Computed properties of Ca2Sn2GeP (P4mm)

This crystal was modelled from Ca2Sn2AsP (P4mm) by replacing As by Ge.

Method
Our DFT code relaxed the cell in r2SCAN, with our DFT code's soft PAW datasets, plane waves to 500 eV, Gaussian smearing of 0.1 eV. A copy was also relaxed with PBEsol (our DFT code).

Computing times, on virtual CPUs of a shared AMD EPYC server
Method | k-points | One run
r2SCAN (our DFT code) | 10×10×5 | 77 s on 1 CPU
PBEsol (our DFT code) | 10×10×5 | 60 s on 1 CPU
LAK (VASP) | 10×10×5 | not given
HSE03 (our DFT code) | 8×8×4 | 82 s on 4 CPUs
HSE06 (our DFT code) | 8×8×4 | 77 s on 4 CPUs
One run is the wall time to compute the 6-atom cell from scratch, at fixed geometry with those k-points, plus any analysis of its bands, orbitals and charges, which differs between methods.

The formation energy's elemental references include orthorhombic P. The plasma energy is the unscreened one, from the bands' slopes on the Fermi surface, which was sampled on a fine grid of its own, and not on the k-mesh. It is not the plasmon's energy, which is shifted by transitions between bands. Among metals that have been measured, Drude fits to optical data mostly come within 10% of such values for simple and noble metals. They are up to about 40% lower for transition metals and their compounds, and lower still for strongly correlated ones. The mean over directions is a root mean square, and can be far from the value in any one direction: here the values in the basal plane and along c differ by a factor of up to 1.8. The product ρλ of resistivity and mean free path follows from the Fermi surface alone, which was sampled on a fine grid of its own, and not on the k-mesh. It assumes one mean free path λ for all electrons, and gives neither ρ nor λ by itself. The smaller it is, the less resistivity a thin film's or wire's surfaces add. As a guide to real films it is rough: among metals that have been measured, fits to resistivity against thickness match it for some, and are larger for most, at times tenfold. The mean over directions is a harmonic one, and can be far from the value in any one direction: here the values in the basal plane and along c differ by a factor of up to 2.9.

Structure
The crystal is tetragonal (P4mm). Its primitive cell in JSON:
{"lattice_angstrom": [[4.2313, 0.0, 0.0], [0.0, 4.2313, 0.0], [0.0, 0.0, 8.9466]], "species": ["P", "Ca", "Ca", "Ge", "Sn", "Sn"], "fractional": [[0.5, 0.5, 0.9969], [0.0, 0.0, 0.9949], [0.5, 0.5, 0.3216], [0.0, 0.0, 0.3314], [0.0, 0.0, 0.6141], [0.5, 0.5, 0.7212]]}

Properties
Property | r2SCAN | PBEsol
Formation energy (eV/atom) | −0.594 | −0.549
Volume per atom (Å³) | 26.70 | 25.76
Drude plasma energy (mean over directions), in eV | 3.56 | 3.63
Resistivity times mean free path, ρλ (mean over directions), in 10⁻¹⁶ Ω m² | 25.3 | 23.3

It has no band gap in r2SCAN. It has none in HSE03 or HSE06 either. mBEEF in the program VASP has no result, as its relaxation didn't settle in 14 steps.

Stability
At 0 K, PBEsol finds an imaginary vibration in a supercell of 432 atoms, which may only come from too few k-points.